Orthorhombic Li2BiSbO4 from first principles

Li2BiSbO4 was built from LiBiS2 (P4/mmm) by making a 2 + 2 superlattice of Bi and Sb (110) planes ({100} on the underlying cubic axes), then replacing S by O.

Method
Structure relaxed by r2SCAN in the program VASP. Also run on that structure: the hybrid HSEsol (VASP). Relaxed separately: PBE (VASP).

Computing times, on virtual CPUs of a shared server
Method | k-points | One run
r2SCAN (VASP) | 6×6×3 | 3.1 min on 4 CPUs
PBE (VASP) | 6×6×3 | 2.7 min on 2 CPUs
mBJ (VASP) | 6×6×3 | 6.2 min on 1 CPU
HSEsol (VASP) | 3×3×2 | 4 min on 8 CPUs
One run is the wall time to compute the 16-atom cell from scratch, at fixed geometry with those k-points, plus any analysis of its bands, orbitals and charges, which differs between methods.

An atom moved by 0.8 Å as the cell relaxed, so its bonds may not be those that it was built with. The cell's proportions changed by 25% as it relaxed. A machine-learned potential finds that this structure, once disturbed, distorts and gains at least 84 meV per atom. Spin-orbit coupling is left out of the properties listed below, though the crystal holds Bi. In r2SCAN, the conduction edge lies off the points of symmetry and was only roughly located, which at times puts the electron mass 10% or more off.

Properties
Band gap (eV): r2SCAN gives 0.67, HSEsol gives 1.05, PBE gives 0.39
Formation energy (eV/atom): r2SCAN gives −1.566, PBE gives −1.450
Volume per atom (Å³): r2SCAN gives 13.17, PBE gives 13.72
Harmonic-mean electron mass (m_e): r2SCAN gives 0.292, PBE gives 0.287

In r2SCAN the gap is indirect; the valence edge is mainly O p and Bi s; the conduction edge is mainly Sb p and Bi p.

Stability
At 0 K, the machine-learned potential SevenNet-l3i5 finds it unstable, with imaginary vibration at the zone centre (down to 201i cm⁻¹).

Structure
The crystal is orthorhombic, Pmma (No. 51), with a = 4.401 Å, b = 4.281 Å, c = 11.183 Å. Its sites are Li 2e (1/4, 0, 0.3940), 2e (3/4, 0, 0.2027); O 2e (1/4, 0, 0.5979), 2e (1/4, 0, 0.2049), 2f (1/4, 1/2, 0.4335), 2f (3/4, 1/2, 0.0745); Sb 2f (1/4, 1/2, 0.6141); Bi 2f (1/4, 1/2, 0.1266).